Relaxed structures: HfTiS2Se2

In HfTiS2Se2, one Hf atom in 4 was replaced by Nb, Sn or Ta. All runs used one cell of 24 atoms, in which the atoms and the lattice relaxed.

Nb substituting for Hf in HfTiS2Se2 (P-3m1), 1 in 4, relaxed in PBE+D3(BJ) (VASP):
{"group": "P-3m1", "cell": {"a": 6.993, "c": 11.575}, "sites": [["Hf", "3e", 0, 0.5, 0], ["Nb", "1a", 0, 0, 0], ["S", "2d", "1/3", "2/3", 0.619], ["S", "6i", 0.1666, 0.3332, 0.3811], ["Se", "2d", "1/3", "2/3", 0.1453], ["Se", "6i", 0.1642, 0.3284, 0.8555], ["Ti", "1b", 0, 0, 0.5], ["Ti", "3f", 0, 0.5, 0.5]]}

Sn substituting for Hf in HfTiS2Se2 (P-3m1), 1 in 4, relaxed in PBE+D3(BJ) (VASP):
{"group": "P-3m1", "cell": {"a": 7.122, "c": 11.636}, "sites": [["Hf", "3e", 0, 0.5, 0], ["S", "2d", "1/3", "2/3", 0.6166], ["S", "6i", 0.1669, 0.3337, 0.3845], ["Se", "2d", "1/3", "2/3", 0.1422], ["Se", "6i", 0.1704, 0.3408, 0.8554], ["Sn", "1a", 0, 0, 0], ["Ti", "1b", 0, 0, 0.5], ["Ti", "3f", 0, 0.5, 0.5]]}

Ta substituting for Hf in HfTiS2Se2 (P-3m1), 1 in 4, relaxed in PBE+D3(BJ) (VASP):
{"group": "P-3m1", "cell": {"a": 7.002, "c": 11.578}, "sites": [["Hf", "3e", 0, 0.5, 0], ["S", "2d", "1/3", "2/3", 0.6189], ["S", "6i", 0.1666, 0.3332, 0.3813], ["Se", "2d", "1/3", "2/3", 0.1451], ["Se", "6i", 0.1637, 0.3273, 0.856], ["Ta", "1a", 0, 0, 0], ["Ti", "1b", 0, 0, 0.5], ["Ti", "3f", 0, 0.5, 0.5]]}
